Relaxed structures: CrSi2

In CrSi2, every Si atom was replaced by Ge, Sn or Pb. Each began in the structure of CrSi2, and the atoms and the lattice relaxed within its symmetry.

CrSi2 (P6222), relaxed in B3LYP:
{"group": "P6_222", "cell": {"a": 4.409, "c": 6.336}, "sites": [["Cr", "3c", 0, 0.5, "2/3"], ["Si", "6i", 0.1659, 0.3318, 0]]}

CrGe2 (P6222), relaxed in B3LYP:
{"group": "P6_222", "cell": {"a": 4.707, "c": 6.605}, "sites": [["Cr", "3c", 0, 0.5, "2/3"], ["Ge", "6i", 0.1679, 0.3359, 0]]}

CrGe2 (P6222), relaxed in HSE06:
{"group": "P6_222", "cell": {"a": 4.609, "c": 6.533}, "sites": [["Cr", "3c", 0, 0.5, "2/3"], ["Ge", "6i", 0.1676, 0.3352, 0]]}

CrSn2 (P6222), spin-polarized, not the ground state, relaxed in r2SCAN:
{"group": "P6_222", "cell": {"a": 5.38, "c": 8.046}, "sites": [["Cr", "3c", 0, 0.5, "2/3"], ["Sn", "6i", 0.1697, 0.3394, 0]]}

CrSn2 (P6222), spin-polarized, not the ground state, relaxed in HSE06:
{"group": "P6_222", "cell": {"a": 5.409, "c": 8.217}, "sites": [["Cr", "3c", 0, 0.5, "2/3"], ["Sn", "6i", 0.168, 0.3359, 0]]}

CrPb2 (P6222), spin-polarized, not the ground state, unstable to distortion according to a learned potential, relaxed in HSE06:
{"group": "P6_222", "cell": {"a": 5.657, "c": 8.549}, "sites": [["Cr", "3c", 0, 0.5, "2/3"], ["Pb", "6i", 0.1696, 0.3392, 0]]}

CrGe2 (P6222), held on the lattice of CrSi2, relaxed in HSE06:
{"group": "P6_222", "cell": {"a": 4.35, "c": 6.282}, "sites": [["Cr", "3c", 0, 0.5, "2/3"], ["Ge", "6i", 0.1675, 0.335, 0]]}
